Relaxed structures: RuNiGe2

Biaxial strain was applied to RuNiGe2 in the (001) plane. Positive strain is tensile. Indices refer to the conventional cell of the ordered crystal (P21/m). The atoms and the rest of the lattice relaxed, so that the only stress is the imposed one.

RuNiGe2 (P21/m), relaxed in LDA (VASP):
{"group": "P2_1/m", "cell": {"a": 5.623, "b": 3.102, "c": 6.287, "beta": 90.46}, "sites": [["Ge", "2e", 0.2014, 0.75, 0.557], ["Ge", "2e", 0.3129, 0.25, 0.0701], ["Ni", "2e", 0.4943, 0.25, 0.6981], ["Ru", "2e", 0.0013, 0.75, 0.1964]]}

RuNiGe2 (P21/m), relaxed in rSCAN (VASP):
{"group": "P2_1/m", "cell": {"a": 5.566, "b": 3.172, "c": 6.412, "beta": 90.44}, "sites": [["Ge", "2e", 0.2001, 0.75, 0.5572], ["Ge", "2e", 0.3101, 0.25, 0.0701], ["Ni", "2e", 0.4962, 0.25, 0.7038], ["Ru", "2e", 0.0001, 0.25, 0.7994]]}

RuNiGe2 (P21/m), -2.4% biaxial strain in the (001) plane, relaxed in PBEsol (Quantum ESPRESSO):
{"group": "P2_1/m", "cell": {"a": 5.524, "b": 3.029, "c": 6.487, "beta": 90.4}, "sites": [["Ge", "2e", 0.2008, 0.75, 0.5525], ["Ge", "2e", 0.3109, 0.25, 0.0649], ["Ni", "2e", 0.4966, 0.25, 0.7023], ["Ru", "2e", 0.001, 0.25, 0.7999]]}

RuNiGe2 (P21/m), -2.4% biaxial strain in the (001) plane, relaxed in LDA (VASP):
{"group": "P2_1/m", "cell": {"a": 5.489, "b": 3.028, "c": 6.464, "beta": 90.46}, "sites": [["Ge", "2e", 0.2035, 0.75, 0.5529], ["Ge", "2e", 0.3103, 0.25, 0.0664], ["Ni", "2e", 0.4967, 0.25, 0.7036], ["Ru", "2e", 0.0016, 0.25, 0.7994]]}

RuNiGe2 (P21/m), -2.4% biaxial strain in the (001) plane, relaxed in rSCAN (VASP):
{"group": "P2_1/m", "cell": {"a": 5.434, "b": 3.095, "c": 6.577, "beta": 90.41}, "sites": [["Ge", "2e", 0.2033, 0.75, 0.5532], ["Ge", "2e", 0.3077, 0.25, 0.0663], ["Ni", "2e", 0.4981, 0.25, 0.7095], ["Ru", "2e", 0.0026, 0.25, 0.7957]]}

RuNiGe2 (P21/m), -1.2% biaxial strain in the (001) plane, relaxed in PBEsol (Quantum ESPRESSO):
{"group": "P2_1/m", "cell": {"a": 5.591, "b": 3.066, "c": 6.399, "beta": 90.39}, "sites": [["Ge", "2e", 0.1995, 0.75, 0.5545], ["Ge", "2e", 0.3123, 0.25, 0.0668], ["Ni", "2e", 0.4954, 0.25, 0.6993], ["Ru", "2e", 0.0004, 0.75, 0.1977]]}

RuNiGe2 (P21/m), -1.2% biaxial strain in the (001) plane, relaxed in LDA (VASP):
{"group": "P2_1/m", "cell": {"a": 5.557, "b": 3.065, "c": 6.372, "beta": 90.45}, "sites": [["Ge", "2e", 0.2021, 0.75, 0.555], ["Ge", "2e", 0.3119, 0.25, 0.0684], ["Ni", "2e", 0.4954, 0.25, 0.7006], ["Ru", "2e", 0.0001, 0.25, 0.8019]]}

RuNiGe2 (P21/m), -1.2% biaxial strain in the (001) plane, relaxed in rSCAN (VASP):
{"group": "P2_1/m", "cell": {"a": 5.501, "b": 3.133, "c": 6.495, "beta": 90.42}, "sites": [["Ge", "2e", 0.2016, 0.75, 0.5553], ["Ge", "2e", 0.3089, 0.25, 0.068], ["Ni", "2e", 0.4976, 0.25, 0.7069], ["Ru", "2e", 0.0014, 0.25, 0.7976]]}

RuNiGe2 (P21/m), +1.2% biaxial strain in the (001) plane, relaxed in PBEsol (Quantum ESPRESSO):
{"group": "P2_1/m", "cell": {"a": 5.727, "b": 3.14, "c": 6.239, "beta": 90.41}, "sites": [["Ge", "2e", 0.1986, 0.75, 0.5585], ["Ge", "2e", 0.3138, 0.25, 0.0701], ["Ni", "2e", 0.4937, 0.25, 0.695], ["Ru", "2e", 0.003, 0.75, 0.1945]]}

RuNiGe2 (P21/m), +1.2% biaxial strain in the (001) plane, relaxed in LDA (VASP):
{"group": "P2_1/m", "cell": {"a": 5.692, "b": 3.14, "c": 6.203, "beta": 90.47}, "sites": [["Ge", "2e", 0.2011, 0.75, 0.5593], ["Ge", "2e", 0.3137, 0.25, 0.0718], ["Ni", "2e", 0.4935, 0.25, 0.6959], ["Ru", "2e", 0.0028, 0.75, 0.1947]]}

RuNiGe2 (P21/m), +1.2% biaxial strain in the (001) plane, relaxed in rSCAN (VASP):
{"group": "P2_1/m", "cell": {"a": 5.635, "b": 3.209, "c": 6.337, "beta": 90.43}, "sites": [["Ge", "2e", 0.1996, 0.75, 0.5591], ["Ge", "2e", 0.3106, 0.25, 0.0714], ["Ni", "2e", 0.4956, 0.25, 0.7025], ["Ru", "2e", 0.001, 0.75, 0.1992]]}

RuNiGe2 (P21/m), +2.4% biaxial strain in the (001) plane, relaxed in PBEsol (Quantum ESPRESSO):
{"group": "P2_1/m", "cell": {"a": 5.795, "b": 3.178, "c": 6.165, "beta": 90.45}, "sites": [["Ge", "2e", 0.199, 0.75, 0.5607], ["Ge", "2e", 0.3141, 0.25, 0.0716], ["Ni", "2e", 0.4931, 0.25, 0.6934], ["Ru", "2e", 0.0043, 0.75, 0.1934]]}

RuNiGe2 (P21/m), +2.4% biaxial strain in the (001) plane, relaxed in LDA (VASP):
{"group": "P2_1/m", "cell": {"a": 5.759, "b": 3.177, "c": 6.123, "beta": 90.51}, "sites": [["Ge", "2e", 0.2014, 0.75, 0.5616], ["Ge", "2e", 0.3141, 0.25, 0.0732], ["Ni", "2e", 0.4929, 0.25, 0.6941], ["Ru", "2e", 0.0041, 0.75, 0.1935]]}

RuNiGe2 (P21/m), +2.4% biaxial strain in the (001) plane, relaxed in rSCAN (VASP):
{"group": "P2_1/m", "cell": {"a": 5.701, "b": 3.247, "c": 6.259, "beta": 90.45}, "sites": [["Ge", "2e", 0.1994, 0.75, 0.5612], ["Ge", "2e", 0.3112, 0.25, 0.073], ["Ni", "2e", 0.4953, 0.25, 0.7004], ["Ru", "2e", 0.0021, 0.75, 0.1977]]}

RuNiGe2 (P21/m), +2.4% biaxial strain in the (001) plane, other dimensions held, relaxed in PBEsol (Quantum ESPRESSO):
{"group": "P2_1/m", "cell": {"a": 5.795, "b": 3.178, "c": 6.315, "beta": 90.41}, "sites": [["Ge", "2e", 0.1989, 0.75, 0.559], ["Ge", "2e", 0.3108, 0.25, 0.071], ["Ni", "2e", 0.4953, 0.25, 0.6963], ["Ru", "2e", 0.0019, 0.75, 0.1953]]}

RuNiGe2 (P21/m), +2.4% biaxial strain in the (001) plane, other dimensions held, relaxed in LDA (VASP):
{"group": "P2_1/m", "cell": {"a": 5.759, "b": 3.177, "c": 6.286, "beta": 90.47}, "sites": [["Ge", "2e", 0.2015, 0.75, 0.5597], ["Ge", "2e", 0.3103, 0.25, 0.0724], ["Ni", "2e", 0.4951, 0.25, 0.6977], ["Ru", "2e", 0.0015, 0.75, 0.1956]]}

RuNiGe2 (P21/m), +2.4% biaxial strain in the (001) plane, other dimensions held, relaxed in rSCAN (VASP):
{"group": "P2_1/m", "cell": {"a": 5.701, "b": 3.247, "c": 6.41, "beta": 90.45}, "sites": [["Ge", "2e", 0.1993, 0.75, 0.5596], ["Ge", "2e", 0.3075, 0.25, 0.0721], ["Ni", "2e", 0.4975, 0.25, 0.7036], ["Ru", "2e", 0.0002, 0.25, 0.8]]}
